In6N3PAs2 (P3m1)

This crystal was modelled from In6N3PAs2 (P3m1; itself made from InAs by substitution) by rearranging the N and P atoms into a pattern of space group P3m1.

Structure relaxed by r2SCAN in the program VASP. Relaxed separately: PBEsol (VASP) and the machine-learned potential PET-MAD-S 1.6.

Computing times, on virtual CPUs of a shared AMD EPYC server
Method | k-points | One run
r2SCAN (VASP) | 10×10×1 | not given
r2SCAN (GPAW) | 10×10×1 | 40 min on 8 CPUs
PBEsol (VASP) | 10×10×1 | not given
r2SCAN-L (VASP) | 10×10×1 | not given
PET-MAD-S 1.6 | n/a | under 1 s on 1 CPU
One run is the wall time to compute the 24-atom cell from scratch, at fixed geometry with those k-points, plus any analysis of its bands, orbitals and charges, which differs between methods.

The formation energy's elemental references include orthorhombic P. The density of states is a broadened average over interpolated bands, and can be 20% or more from the value at the Fermi level itself.

The crystal is trigonal (P3m1). Its primitive cell in extended XYZ format, in Å:
24
Lattice="3.8855 0 0 -1.9428 3.365 0 0 0 38.7228" pbc="T T T"
N 1.943 1.122 5.311
N 1.943 1.122 24.774
N 1.943 1.122 11.862
N 1.943 1.122 18.434
N 1.943 1.122 38.695
N 0 2.243 2.664
P 1.943 1.122 31.694
P 0 2.243 21.565
As 0 2.243 8.486
As 0 2.243 27.981
As 0 2.243 15.068
As 0 2.243 35.336
In 1.943 1.122 3.144
In 1.943 1.122 22.59
In 0 2.243 0.496
In 0 2.243 19.013
In 1.943 1.122 9.692
In 1.943 1.122 29.167
In 0 2.243 5.807
In 0 2.243 25.316
In 1.943 1.122 16.273
In 1.943 1.122 36.519
In 0 2.243 12.416
In 0 2.243 32.729

At 0 K, PET-MAD-S 1.6 finds no imaginary vibration at the zone centre. In r2SCAN another ordering, of space group P3m1, lies 14 meV/atom lower.

Formation energy (eV/atom): r2SCAN gives −0.034, PBEsol gives 0.087, PET-MAD-S 1.6 gives −0.042
Volume per atom (Å³): r2SCAN gives 21.10, PBEsol gives 20.83, PET-MAD-S 1.6 gives 20.97
Bulk modulus (GPa): PET-MAD-S 1.6 gives 85
Density of states within 0.4 eV of E_F (states/eV per atom): r2SCAN gives 0.10, PBEsol gives 0.13

It has no band gap in r2SCAN.